Relaxed structures: Si11C

In Si11C, one Si atom in 44 (site 5 of 7) was replaced by As, Sn or Bi. All runs used one cell of 48 atoms, in which the atoms and the lattice relaxed.

Si11C (Pmm2), relaxed in r2SCAN:
{"group": "Pmm2", "cell": {"a": 3.71, "b": 11.247, "c": 5.249}, "sites": [["C", "1d", 0.5, 0.5, 0.2363], ["Si", "1a", 0, 0, 0.7547], ["Si", "1b", 0, 0.5, 0.4347], ["Si", "1c", 0.5, 0, 0.0154], ["Si", "2g", 0, 0.173, 0.5153], ["Si", "2g", 0, 0.3494, 0.7458], ["Si", "2h", 0.5, 0.1792, 0.251], ["Si", "2h", 0.5, 0.3617, 0.0174]]}

As substituting for Si (site 5 of 7) in Si11C (Pmm2), 1 in 44, relaxed in r2SCAN:
48
Lattice="-7.4576 -0.0035 -5.2212 7.4576 -0.0035 -5.2212 0 -11.2562 -0.0076" pbc="T T T"
Si -1.87 -9.244 -9.134
Si 1.87 -9.244 -9.134
Si 0 -5.702 -8.229
Si -3.733 -9.305 -7.754
Si 0 -9.321 -7.768
Si 3.733 -9.305 -7.754
Si 0 -1.915 -7.799
Si -3.73 -1.957 -7.745
Si 3.73 -1.957 -7.745
Si -3.738 -3.957 -6.56
Si 3.738 -3.957 -6.56
As 0 -3.947 -6.552
Si -3.733 -11.259 -6.509
Si 3.733 -11.259 -6.509
Si -3.734 -7.313 -6.549
Si 0 -7.341 -6.546
Si 3.734 -7.313 -6.549
Si 0 -0.005 -6.483
Si -5.594 -11.255 -5.146
Si -1.873 -11.254 -5.148
Si 1.873 -11.254 -5.148
Si 5.594 -11.255 -5.146
Si -5.602 -7.187 -5.135
Si -1.865 -7.183 -5.14
Si 1.865 -7.183 -5.14
Si 5.602 -7.187 -5.135
Si -5.599 -4.084 -5.133
Si -1.919 -4.068 -5.094
Si 1.919 -4.068 -5.094
Si 5.599 -4.084 -5.133
C -5.615 -5.629 -3.977
C -1.839 -5.628 -3.993
C 1.839 -5.628 -3.993
C 5.615 -5.629 -3.977
Si -1.865 -9.237 -3.915
Si 1.865 -9.237 -3.915
Si -5.575 -2.028 -3.921
Si -1.858 -2.005 -3.899
Si 1.858 -2.005 -3.899
Si 5.575 -2.028 -3.921
Si -3.739 -5.633 -2.979
Si 0 -5.632 -2.975
Si 3.739 -5.633 -2.979
Si 0 -9.307 -2.541
Si 0 -1.95 -2.517
Si 0 -11.252 -1.282
Si 0 -7.318 -1.337
Si 0 -3.947 -1.334

As substituting for Si (site 5 of 7) in Si11C (Pmm2), 1 in 44, relaxed in PBEsol:
48
Lattice="-7.4299 -0.0036 -5.2036 7.4299 -0.0036 -5.2036 0 -11.2441 -0.0076" pbc="T T T"
Si -1.865 -9.225 -9.105
Si 1.865 -9.225 -9.105
Si 0 -5.701 -8.217
Si 0 -1.917 -7.771
Si -3.72 -9.289 -7.719
Si 0 -9.31 -7.737
Si 3.72 -9.289 -7.719
Si -3.717 -1.961 -7.711
Si 3.717 -1.961 -7.711
Si -3.72 -11.247 -6.486
Si 3.72 -11.247 -6.486
Si -3.722 -7.29 -6.53
Si 0 -7.326 -6.525
Si 3.722 -7.29 -6.53
Si -3.725 -3.969 -6.544
As 0 -3.955 -6.533
Si 3.725 -3.969 -6.544
Si 0 -0.007 -6.46
Si -5.573 -11.243 -5.118
Si -1.867 -11.24 -5.121
Si 1.867 -11.24 -5.121
Si 5.573 -11.243 -5.118
Si -5.582 -7.169 -5.115
Si -1.86 -7.165 -5.122
Si 1.86 -7.165 -5.122
Si 5.582 -7.169 -5.115
Si -5.577 -4.09 -5.115
Si -1.914 -4.07 -5.077
Si 1.914 -4.07 -5.077
Si 5.577 -4.09 -5.115
C -5.592 -5.623 -3.955
C -1.833 -5.621 -3.972
C 1.833 -5.621 -3.972
C 5.592 -5.623 -3.955
Si -1.859 -9.217 -3.906
Si 1.859 -9.217 -3.906
Si -5.551 -2.035 -3.913
Si -1.851 -2.009 -3.888
Si 1.851 -2.009 -3.888
Si 5.551 -2.035 -3.913
Si -3.722 -5.629 -2.994
Si 0 -5.627 -2.984
Si 3.722 -5.629 -2.994
Si 0 -9.291 -2.527
Si 0 -1.953 -2.5
Si 0 -11.239 -1.277
Si 0 -7.297 -1.336
Si 0 -3.958 -1.332

Sn substituting for Si (site 5 of 7) in Si11C (Pmm2), 1 in 44, relaxed in r2SCAN:
48
Lattice="-7.452 0.0016 -5.2758 7.452 0.0016 -5.2758 0 -11.2817 0.0034" pbc="T T T"
Si -1.851 -9.263 -9.233
Si 1.851 -9.263 -9.233
Si 0 -5.703 -8.355
Si 0 -1.772 -7.961
Si -3.713 -9.33 -7.854
Si 3.713 -9.33 -7.854
Si 0 -9.298 -7.815
Si -3.698 -1.936 -7.798
Si 3.698 -1.936 -7.798
Si -3.703 -11.255 -6.566
Si 3.703 -11.255 -6.566
Si 0 -11.232 -6.555
Si -3.706 -7.364 -6.614
Si 3.706 -7.364 -6.614
Si 0 -7.313 -6.621
Si -3.74 -3.944 -6.61
Sn 0 -3.873 -6.617
Si 3.74 -3.944 -6.61
Si -5.572 -11.273 -5.217
Si 5.572 -11.273 -5.217
Si -5.58 -7.222 -5.211
Si -1.861 -7.204 -5.174
Si 1.861 -7.204 -5.174
Si 5.58 -7.222 -5.211
Si -5.601 -4.09 -5.194
Si 5.601 -4.09 -5.194
Si -1.861 -0.003 -5.183
Si 1.861 -0.003 -5.183
Si -1.981 -4.081 -5.073
Si 1.981 -4.081 -5.073
C -5.583 -5.668 -4.067
C 5.583 -5.668 -4.067
C -1.911 -5.67 -3.99
C 1.911 -5.67 -3.99
Si -5.561 -2.004 -3.988
Si 5.561 -2.004 -3.988
Si -1.856 -9.265 -3.943
Si 1.856 -9.265 -3.943
Si -1.894 -2.01 -3.906
Si 1.894 -2.01 -3.906
Si -3.75 -5.666 -2.963
Si 0 -5.652 -2.97
Si 3.75 -5.666 -2.963
Si 0 -9.346 -2.553
Si 0 -1.961 -2.557
Si 0 -7.359 -1.347
Si 0 -3.945 -1.342
Si 0 -0.013 -1.293

Sn substituting for Si (site 5 of 7) in Si11C (Pmm2), 1 in 44, relaxed in PBEsol:
48
Lattice="-7.4251 0.0007 -5.2561 7.4251 0.0007 -5.2561 0 -11.2674 0.0015" pbc="T T T"
Si -1.84 -9.242 -9.205
Si 1.84 -9.242 -9.205
Si 0 -5.702 -8.349
Si 0 -1.77 -7.936
Si -3.699 -9.309 -7.822
Si 0 -9.273 -7.779
Si 3.699 -9.309 -7.822
Si -3.683 -1.94 -7.759
Si 3.683 -1.94 -7.759
Si -3.69 -7.335 -6.594
Si 0 -7.281 -6.597
Si 3.69 -7.335 -6.594
Si -3.726 -3.96 -6.593
Si 3.726 -3.96 -6.593
Sn 0 -3.88 -6.599
Si -3.688 -11.239 -6.546
Si 0 -11.214 -6.534
Si 3.688 -11.239 -6.546
Si -5.552 -11.258 -5.19
Si 5.552 -11.258 -5.19
Si -5.558 -7.203 -5.19
Si -1.853 -7.187 -5.152
Si 1.853 -7.187 -5.152
Si 5.558 -7.203 -5.19
Si -5.577 -4.103 -5.172
Si 5.577 -4.103 -5.172
Si -1.854 -0.005 -5.151
Si 1.854 -0.005 -5.151
Si -1.978 -4.089 -5.05
Si 1.978 -4.089 -5.05
C -5.557 -5.663 -4.038
C -1.895 -5.667 -3.967
C 1.895 -5.667 -3.967
C 5.557 -5.663 -4.038
Si -5.534 -2.015 -3.984
Si 5.534 -2.015 -3.984
Si -1.846 -9.246 -3.932
Si 1.846 -9.246 -3.932
Si -1.89 -2.02 -3.894
Si 1.89 -2.02 -3.894
Si -3.735 -5.658 -2.983
Si 0 -5.651 -2.982
Si 3.735 -5.658 -2.983
Si 0 -9.326 -2.53
Si 0 -1.969 -2.539
Si 0 -7.33 -1.34
Si 0 -3.964 -1.338
Si 0 -0.016 -1.29

Bi substituting for Si (site 5 of 7) in Si11C (Pmm2), 1 in 44, relaxed in r2SCAN:
48
Lattice="-7.4977 -0.0011 -5.256 7.4977 -0.0011 -5.256 0 -11.2912 -0.0023" pbc="T T T"
Si -1.867 -9.273 -9.201
Si 1.867 -9.273 -9.201
Si 0 -5.799 -8.381
Si 0 -1.719 -7.993
Si -3.738 -9.331 -7.828
Si 0 -9.311 -7.802
Si 3.738 -9.331 -7.828
Si -3.719 -1.943 -7.765
Si 3.719 -1.943 -7.765
Si -3.731 -7.359 -6.59
Si 3.731 -7.359 -6.59
Si 0 -7.333 -6.582
Si -3.779 -3.967 -6.596
Si 3.779 -3.967 -6.596
Bi 0 -3.891 -6.583
Si -3.728 -11.264 -6.549
Si 3.728 -11.264 -6.549
Si 0 -11.239 -6.523
Si -5.608 -11.277 -5.21
Si 5.608 -11.277 -5.21
Si -5.619 -7.23 -5.198
Si -1.879 -7.21 -5.156
Si 1.879 -7.21 -5.156
Si 5.619 -7.23 -5.198
Si -5.642 -4.107 -5.178
Si 5.642 -4.107 -5.178
Si -1.879 0 -5.167
Si 1.879 0 -5.167
Si -2.078 -4.086 -5.004
Si 2.078 -4.086 -5.004
C -5.635 -5.676 -4.042
C -1.918 -5.679 -3.969
C 1.918 -5.679 -3.969
C 5.635 -5.676 -4.042
Si -5.579 -2.011 -3.988
Si 5.579 -2.011 -3.988
Si -1.868 -9.272 -3.929
Si 1.868 -9.272 -3.929
Si -1.904 -2 -3.877
Si 1.904 -2 -3.877
Si -3.782 -5.673 -2.976
Si 0 -5.668 -2.975
Si 3.782 -5.673 -2.976
Si 0 -9.348 -2.551
Si 0 -1.97 -2.537
Si 0 -7.357 -1.344
Si 0 -3.969 -1.34
Si 0 -0.009 -1.29

Bi substituting for Si (site 5 of 7) in Si11C (Pmm2), 1 in 44, relaxed in PBEsol:
48
Lattice="-7.4677 -0.0012 -5.2382 7.4677 -0.0012 -5.2382 0 -11.2746 -0.0025" pbc="T T T"
Si -1.855 -9.252 -9.174
Si 1.855 -9.252 -9.174
Si 0 -5.79 -8.371
Si 0 -1.706 -7.983
Si -3.722 -9.309 -7.802
Si 0 -9.29 -7.764
Si 3.722 -9.309 -7.802
Si -3.701 -1.944 -7.724
Si 3.701 -1.944 -7.724
Si -3.714 -7.336 -6.569
Si 0 -7.305 -6.563
Si 3.714 -7.336 -6.569
Si -3.762 -3.979 -6.581
Si 3.762 -3.979 -6.581
Bi 0 -3.881 -6.568
Si -3.711 -11.241 -6.528
Si 0 -11.224 -6.497
Si 3.711 -11.241 -6.528
Si -5.583 -11.261 -5.185
Si 5.583 -11.261 -5.185
Si -5.596 -7.211 -5.18
Si 5.596 -7.211 -5.18
Si -5.616 -4.115 -5.161
Si 5.616 -4.115 -5.161
Si -1.867 -7.191 -5.137
Si 1.867 -7.191 -5.137
Si -1.872 -0.002 -5.137
Si 1.872 -0.002 -5.137
Si -2.072 -4.088 -4.981
Si 2.072 -4.088 -4.981
C -5.604 -5.67 -4.021
C 5.604 -5.67 -4.021
Si -5.546 -2.02 -3.984
Si 5.546 -2.02 -3.984
Si -1.856 -9.251 -3.918
Si 1.856 -9.251 -3.918
C -1.899 -5.674 -3.946
C 1.899 -5.674 -3.946
Si -1.901 -2.005 -3.86
Si 1.901 -2.005 -3.86
Si -3.768 -5.668 -2.989
Si 0 -5.661 -2.989
Si 3.768 -5.668 -2.989
Si 0 -9.331 -2.528
Si 0 -1.975 -2.521
Si 0 -7.33 -1.342
Si 0 -3.981 -1.338
Si 0 -0.015 -1.282
